Relaxed structures: AlBN2

One point defect at a time was put into strained AlBN2: B vacancy; Al-on-B antisite; N vacancy (next to 1 Al and 3 B). The perfect cell has 36 atoms. Its lattice was held, and the atoms relaxed.

AlBN2 (P3m1), under -1% of biaxial strain in the (0001) plane, relaxed in PBEsol (Quantum ESPRESSO):
{"group": "P3m1", "cell": {"a": 2.823, "c": 4.686}, "sites": [["Al", "1b", "1/3", "2/3", 0.4975], ["B", "1a", 0, 0, 0.0137], ["N", "1a", 0, 0, 0.3377], ["N", "1b", "1/3", "2/3", 0.901]]}

A neutral B vacancy in AlBN2 (P3m1), under -1% of biaxial strain in the (0001) plane, 36-atom cell, spin-polarized, relaxed in PBEsol (Quantum ESPRESSO):
{"group": "R3m", "cell": {"a": 8.468, "c": 14.057}, "sites": [["Al", "9b", 0.2206, 0.1103, 0.8307], ["Al", "9b", 0.221, 0.442, 0.1674], ["Al", "9b", 0.2216, 0.1108, 0.1657], ["B", "3a", 0, 0, 0.0037], ["B", "3a", 0, 0, 0.3396], ["B", "18c", 0.0022, 0.3383, 0.0057], ["N", "3a", 0, 0, 0.1116], ["N", "3a", 0, 0, 0.4499], ["N", "3a", 0, 0, 0.7808], ["N", "9b", 0.1967, 0.3934, 0.2969], ["N", "9b", 0.2175, 0.1087, 0.301], ["N", "9b", 0.2205, 0.4411, 0.6329], ["N", "18c", 0.0001, 0.3343, 0.7792]]}

A neutral Al-on-B antisite in AlBN2 (P3m1), under -1% of biaxial strain in the (0001) plane, 36-atom cell, relaxed in PBEsol (Quantum ESPRESSO):
{"group": "R3m", "cell": {"a": 8.468, "c": 14.057}, "sites": [["Al", "3a", 0, 0, 0.667], ["Al", "9b", 0.22, 0.44, 0.1629], ["Al", "9b", 0.2205, 0.441, 0.5033], ["Al", "9b", 0.2216, 0.4432, 0.8321], ["B", "3a", 0, 0, 0.0052], ["B", "3a", 0, 0, 0.338], ["B", "18c", 0.006, 0.3383, 0.0038], ["N", "3a", 0, 0, 0.1136], ["N", "3a", 0, 0, 0.4474], ["N", "3a", 0, 0, 0.7941], ["N", "9b", 0.2091, 0.4182, 0.2956], ["N", "9b", 0.2212, 0.4424, 0.6355], ["N", "9b", 0.2216, 0.4432, 0.9677], ["N", "18c", 0.0023, 0.335, 0.4452]]}

A neutral N vacancy (next to 1 Al and 3 B) in AlBN2 (P3m1), under -1% of biaxial strain in the (0001) plane, 36-atom cell, spin-polarized, relaxed in PBEsol (Quantum ESPRESSO):
{"group": "R3m", "cell": {"a": 8.468, "c": 14.057}, "sites": [["Al", "3a", 0, 0, 0.0816], ["Al", "3a", 0, 0, 0.38], ["Al", "3a", 0, 0, 0.7229], ["Al", "18c", 0.0004, 0.3346, 0.7204], ["B", "9b", 0.0753, 0.5376, 0.8904], ["B", "9b", 0.107, 0.214, 0.8974], ["B", "9b", 0.1103, 0.2206, 0.5593], ["N", "3a", 0, 0, 0.519], ["N", "3a", 0, 0, 0.8579], ["N", "9b", 0.1073, 0.2145, 0.0041], ["N", "9b", 0.1088, 0.5544, 0.9952], ["N", "9b", 0.1104, 0.2208, 0.6685], ["N", "18c", 0.0049, 0.328, 0.5221]]}
